Relaxed structures: ZnTiF6

In ZnTiF6, every F atom was replaced by H, Cl or Br. Each began in the structure of ZnTiF6, and the atoms and the lattice relaxed within its symmetry.

ZnTiF6 (Fm-3m), relaxed in PBEsol (GPAW):
{"group": "Fm-3m", "cell": {"a": 7.766}, "sites": [["F", "24e", 0, 0, 0.259], ["Ti", "4b", 0, 0, 0.5], ["Zn", "4a", 0, 0, 0]]}

ZnTiF6 (Fm-3m), relaxed in PBEsol+U (VASP):
{"group": "Fm-3m", "cell": {"a": 7.634}, "sites": [["F", "24e", 0, 0, 0.255], ["Ti", "4b", 0, 0, 0.5], ["Zn", "4a", 0, 0, 0]]}

ZnTiF6 (Fm-3m), relaxed in vdW-DF (SIESTA):
{"group": "Fm-3m", "cell": {"a": 7.951}, "sites": [["F", "24e", 0, 0, 0.2608], ["Ti", "4b", 0, 0, 0.5], ["Zn", "4a", 0, 0, 0]]}

ZnTiH6 (Fm-3m), unstable to distortion according to a learned potential, relaxed in PBEsol+U (VASP):
{"group": "Fm-3m", "cell": {"a": 7.029}, "sites": [["H", "24e", 0, 0, 0.2435], ["Ti", "4b", 0, 0, 0.5], ["Zn", "4a", 0, 0, 0]]}

ZnTiH6 (Fm-3m), unstable to distortion according to a learned potential, relaxed in r2SCAN (GPAW):
{"group": "Fm-3m", "cell": {"a": 7.099}, "sites": [["H", "24e", 0, 0, 0.2457], ["Ti", "4b", 0, 0, 0.5], ["Zn", "4a", 0, 0, 0]]}

ZnTiH6 (Fm-3m), unstable to distortion according to a learned potential, relaxed in vdW-DF (SIESTA):
{"group": "Fm-3m", "cell": {"a": 7.287}, "sites": [["H", "24e", 0, 0, 0.2501], ["Ti", "4b", 0, 0, 0.5], ["Zn", "4a", 0, 0, 0]]}

ZnTiCl6 (Fm-3m), unstable to distortion according to a learned potential, relaxed in PBEsol+U (VASP):
{"group": "Fm-3m", "cell": {"a": 9.415}, "sites": [["Cl", "24e", 0, 0, 0.2527], ["Ti", "4b", 0, 0, 0.5], ["Zn", "4a", 0, 0, 0]]}

ZnTiCl6 (Fm-3m), unstable to distortion according to a learned potential, relaxed in r2SCAN (GPAW):
{"group": "Fm-3m", "cell": {"a": 9.564}, "sites": [["Cl", "24e", 0, 0, 0.255], ["Ti", "4b", 0, 0, 0.5], ["Zn", "4a", 0, 0, 0]]}

ZnTiCl6 (Fm-3m), unstable to distortion according to a learned potential, relaxed in vdW-DF (SIESTA):
{"group": "Fm-3m", "cell": {"a": 9.843}, "sites": [["Cl", "24e", 0, 0, 0.2578], ["Ti", "4b", 0, 0, 0.5], ["Zn", "4a", 0, 0, 0]]}

ZnTiBr6 (Fm-3m), unstable to distortion according to a learned potential, relaxed in PBEsol+U (VASP):
{"group": "Fm-3m", "cell": {"a": 10.062}, "sites": [["Br", "24e", 0, 0, 0.2523], ["Ti", "4b", 0, 0, 0.5], ["Zn", "4a", 0, 0, 0]]}

ZnTiBr6 (Fm-3m), unstable to distortion according to a learned potential, relaxed in vdW-DF (SIESTA):
{"group": "Fm-3m", "cell": {"a": 10.532}, "sites": [["Br", "24e", 0, 0, 0.257], ["Ti", "4b", 0, 0, 0.5], ["Zn", "4a", 0, 0, 0]]}
